Relaxed structures: Ca2Zn4In3Ga

One point defect at a time was put into Ca2Zn4In3Ga: Ca-on-In antisite (5-fold site); Ga-on-In antisite (5-fold site). The perfect cell has 30 atoms. Its lattice was held, and the atoms relaxed.

Ca2Zn4In3Ga (P-4m2), relaxed in r2SCAN:
{"group": "P-4m2", "cell": {"a": 4.236, "c": 11.993}, "sites": [["Ca", "2g", 0, 0.5, 0.7372], ["Ga", "1d", 0, 0, 0.5], ["In", "1c", 0.5, 0.5, 0.5], ["In", "2g", 0, 0.5, 0.1425], ["Zn", "1a", 0, 0, 0], ["Zn", "1b", 0.5, 0.5, 0], ["Zn", "2g", 0, 0.5, 0.3617]]}

Ca2Zn4In3Ga (P-4m2), relaxed in PBEsol:
{"group": "P-4m2", "cell": {"a": 4.197, "c": 11.939}, "sites": [["Ca", "2g", 0, 0.5, 0.7369], ["Ga", "1d", 0, 0, 0.5], ["In", "1c", 0.5, 0.5, 0.5], ["In", "2g", 0, 0.5, 0.143], ["Zn", "1a", 0, 0, 0], ["Zn", "1b", 0.5, 0.5, 0], ["Zn", "2g", 0, 0.5, 0.3612]]}

A neutral Ca-on-In antisite (5-fold site) in Ca2Zn4In3Ga (P-4m2), 30-atom cell, relaxed in r2SCAN (doubtful: a reported test of magnetic order or of stability may not show what is said of it):
30
Lattice="4.2357 4.2357 0 -8.4715 4.2357 0 0 0 11.9927" pbc="T T T"
Zn -0.4 4.5 0.411
Zn -4.815 6.208 0.701
In -6.676 4.302 1.514
In 1.982 4.11 1.704
In -2.669 4.286 1.671
Ca -0.204 2.163 3.14
Ca -0.183 6.29 3.178
Ca -4.327 6.407 3.551
Zn -6.462 4.242 4.237
Zn -2.294 4.191 4.302
Zn 2.046 4.289 4.336
In 1.99 2.099 5.936
Ga -0.035 4.235 5.877
In -2.097 6.328 5.931
Ga -0.019 0.044 5.97
In -2.046 2.17 6.029
Ga -4.309 4.184 5.969
Zn -4.269 6.31 7.478
Zn -0.002 6.239 7.587
Zn 0.151 2.305 7.871
Ca -6.308 4.095 8.637
Ca 2.388 4.417 8.552
Ca -2.156 4.135 8.869
In -4.293 6.364 10.074
In 0.134 5.985 10.214
Ca 1.015 2.436 11.002
Zn -4.524 3.99 11.571
Zn 3.782 4.294 11.697
Zn -2.148 6.35 11.788
Zn -1.99 2.165 11.937

A neutral Ca-on-In antisite (5-fold site) in Ca2Zn4In3Ga (P-4m2), 30-atom cell, relaxed in PBEsol (doubtful: a reported test of magnetic order or of stability may not show what is said of it):
30
Lattice="4.1969 4.1969 0 -8.3938 4.1969 0 0 0 11.9393" pbc="T T T"
Zn -0.402 4.437 0.441
Zn -4.752 6.167 0.713
In -6.658 4.256 1.48
In 1.991 4.087 1.688
In -2.686 4.276 1.678
Ca -0.191 2.168 3.125
Ca -0.189 6.23 3.154
Ca -4.296 6.35 3.547
Zn -6.404 4.208 4.195
Zn -2.273 4.149 4.276
Zn 2.04 4.266 4.305
Ga -0.027 4.204 5.85
In 1.966 2.083 5.912
Ga -4.275 4.136 5.945
In -2.079 6.27 5.906
Ga -0.014 0.042 5.953
In -2.019 2.155 6.017
Zn -4.233 6.237 7.452
Zn -0.003 6.176 7.575
Zn 0.155 2.286 7.869
Ca 2.369 4.36 8.498
Ca -6.258 4.044 8.618
Ca -2.14 4.088 8.847
In -4.259 6.281 10.026
In 0.165 5.883 10.18
Ca 1.026 2.425 10.956
Zn -4.474 3.935 11.516
Zn 3.703 4.274 11.557
Zn -2.118 6.278 11.709
Zn -1.953 2.197 11.895

A neutral Ga-on-In antisite (5-fold site) in Ca2Zn4In3Ga (P-4m2), 30-atom cell, relaxed in r2SCAN:
30
Lattice="4.2357 4.2357 0 -8.4715 4.2357 0 0 0 11.9927" pbc="T T T"
Zn -4.236 4.236 0.028
Zn -2.118 6.354 0.018
In 2.118 4.236 1.639
In -2.076 4.202 1.677
In -6.395 4.269 1.677
Ca -4.251 2.141 3.142
Ca -4.221 6.33 3.142
Ca 0 2.118 3.152
Zn -6.371 4.247 4.336
Zn -2.101 4.224 4.336
Zn 2.118 4.236 4.316
Ga -0.003 0.005 6.03
In -2.104 2.109 6.029
In 2.104 2.127 6.029
Ga -4.236 4.236 5.998
Ga 0.003 4.231 6.03
In -2.118 6.354 6.009
Zn -4.237 2.129 7.684
Zn 0 2.118 7.746
Zn -4.234 6.343 7.684
Ca -2.087 4.213 8.936
Ca -6.384 4.259 8.936
Ca 2.118 4.236 8.978
Ga 0 2.118 10.224
In -4.236 2.125 10.326
In -4.236 6.346 10.326
Zn -0.003 0.133 11.861
Zn -1.982 2.117 11.866
Zn 1.982 2.118 11.866
Zn 0.003 4.102 11.861

A neutral Ga-on-In antisite (5-fold site) in Ca2Zn4In3Ga (P-4m2), 30-atom cell, relaxed in PBEsol:
30
Lattice="4.1969 4.1969 0 -8.3938 4.1969 0 0 0 11.9393" pbc="T T T"
Zn -4.197 4.197 0.042
Zn -2.098 6.295 0.029
In 2.098 4.197 1.64
In -6.347 4.238 1.676
In -2.047 4.156 1.676
Ca -4.212 2.124 3.128
Ca -4.182 6.27 3.128
Ca 0 2.098 3.154
Zn -6.314 4.208 4.308
Zn -2.08 4.186 4.308
Zn 2.098 4.197 4.291
Ga -0.003 0.003 6.005
In -2.086 2.09 6.001
In 2.086 2.107 6.001
Ga -4.197 4.197 5.966
Ga 0.003 4.193 6.005
In -2.098 6.295 5.979
Zn -4.199 2.113 7.656
Zn 0 2.098 7.714
Zn -4.194 6.281 7.656
Ca -6.329 4.22 8.886
Ca -2.065 4.173 8.886
Ca 2.098 4.197 8.938
Ga 0 2.098 10.174
In -4.204 2.115 10.273
In -4.19 6.279 10.273
Zn -0.007 0.123 11.806
Zn -1.972 2.095 11.811
Zn 1.972 2.102 11.811
Zn 0.007 4.074 11.806
